Relaxed structures: HfTiN

A uniaxial stress strained HfTiN along [001]. Positive strain is tensile. Indices refer to the conventional cell of the ordered crystal (Cmmm). The atoms and the rest of the lattice relaxed, so that the only stress is the imposed one.

HfTiN (Cmmm), +1.2% uniaxial strain along [001], relaxed in PBEsol (VASP):
{"group": "Cmmm", "cell": {"a": 6.941, "b": 7.453, "c": 3.157}, "sites": [["Hf", "4j", 0, 0.2082, 0.5], ["N", "2a", 0, 0, 0], ["N", "2c", 0, 0.5, 0.5], ["Ti", "4g", 0.1989, 0.5, 0]]}

HfTiN (Cmmm), +2.4% uniaxial strain along [001], relaxed in PBEsol (VASP):
{"group": "Cmmm", "cell": {"a": 6.924, "b": 7.432, "c": 3.194}, "sites": [["Hf", "4j", 0, 0.2083, 0.5], ["N", "2a", 0, 0, 0], ["N", "2c", 0, 0.5, 0.5], ["Ti", "4g", 0.199, 0.5, 0]]}

HfTiN (Cmmm), +3.6% uniaxial strain along [001], relaxed in PBEsol (VASP):
{"group": "Cmmm", "cell": {"a": 6.908, "b": 7.412, "c": 3.232}, "sites": [["Hf", "4j", 0, 0.2084, 0.5], ["N", "2a", 0, 0, 0], ["N", "2c", 0, 0.5, 0.5], ["Ti", "4g", 0.1991, 0.5, 0]]}

HfTiN (Cmmm), +3.6% uniaxial strain along [001], other dimensions held, relaxed in PBEsol (VASP):
{"group": "Cmmm", "cell": {"a": 6.957, "b": 7.474, "c": 3.232}, "sites": [["Hf", "4j", 0, 0.2084, 0.5], ["N", "2a", 0, 0, 0], ["N", "2c", 0, 0.5, 0.5], ["Ti", "4g", 0.1988, 0.5, 0]]}
